Computed properties of Pd3TeS4Se (R3)

Pd3TeS4Se was derived from Pt3TeS4Se (R3; itself made from PtS2 by substitution) by replacing Pt by Pd.

Our DFT code relaxed the cell in r2SCAN+D3(BJ), with our DFT code's soft PAW datasets, plane waves to 500 eV, Gaussian smearing of 0.1 eV. That geometry also served for SOGGA (VASP) and optB88-vdW (Quantum ESPRESSO). A copy was also relaxed with rVV10 (our DFT code).

Computing times, on virtual CPUs of a shared AMD EPYC server
Method | k-points | One run
r2SCAN+D3(BJ) (our DFT code) | 6×6×6 | 74 s on 1 CPU
rVV10 (our DFT code) | 6×6×6 | 52 s on 1 CPU
SOGGA (VASP) | 6×6×6 | not given
optB88-vdW (Quantum ESPRESSO) | 6×6×6 | not given
r2SCAN+rVV10 (VASP) | 6×6×6 | not given
HSE06+D3(BJ) (VASP) | 3×3×3 | not given
PBEsol+DMFT (w2dynamics) | 6×6×6 | not given
One run is the wall time to compute the 9-atom cell from scratch, at fixed geometry with those k-points, plus any analysis of its bands, orbitals and charges, which differs between methods. DMFT's k-points and times are for primitive cells, which can have fewer atoms, and one run covers its bands and all the iterations of its loop.

The formation energy's elemental references include the S8 molecule. SOGGA is a GGA for solids, which keeps the gradient expansion to second order. The density of states is a broadened average over interpolated bands, and can be 20% or more from the value at the Fermi level itself.

Property | Method and value
Formation energy (eV/atom) | r2SCAN+D3(BJ) gives −0.315, rVV10 gives −0.288
Volume per atom (Å³) | r2SCAN+D3(BJ) gives 18.74, rVV10 gives 19.92
Bulk modulus (GPa) | rVV10 gives 60
Density of states within 0.4 eV of E_F (states/eV per atom) | r2SCAN+D3(BJ) gives 0.36, rVV10 gives 0.42, SOGGA gives 0.40, optB88-vdW gives 0.40
Shear modulus (GPa) | rVV10 gives 26

It has no band gap in r2SCAN+D3(BJ), and the states at the Fermi level are mainly S p and Pd d. Dynamical mean-field theory (PBEsol+DMFT in w2dynamics; U = 5.1 eV and J = 0.7 eV on Pd d; a static U of 3 eV on S p and 3 eV on Se p and 2 eV on Te p) describes the paramagnet at 600 K. Such results depend on U and J, and some true Mott insulators stay metals. The paramagnet is a Fermi liquid. It has a mass enhancement of 1.0 and no large unscreened d moment.

At 0 K, r2SCAN+D3(BJ) finds no imaginary vibration at the zone centre.

data_Pd3TeS4Se
_symmetry_space_group_name_H-M 'R3'
_symmetry_Int_Tables_number 146
_cell_length_a 6.357
_cell_length_b 6.357
_cell_length_c 14.455
_cell_angle_alpha 90
_cell_angle_beta 90
_cell_angle_gamma 120
loop_
_atom_site_label
_atom_site_fract_x
_atom_site_fract_y
_atom_site_fract_z
S1 0.6615 0.007 0.0863
S2 0 0 0.9208
Se1 0 0 0.2432
Te1 0 0 0.5678
Pd1 0.0062 0.3292 0.003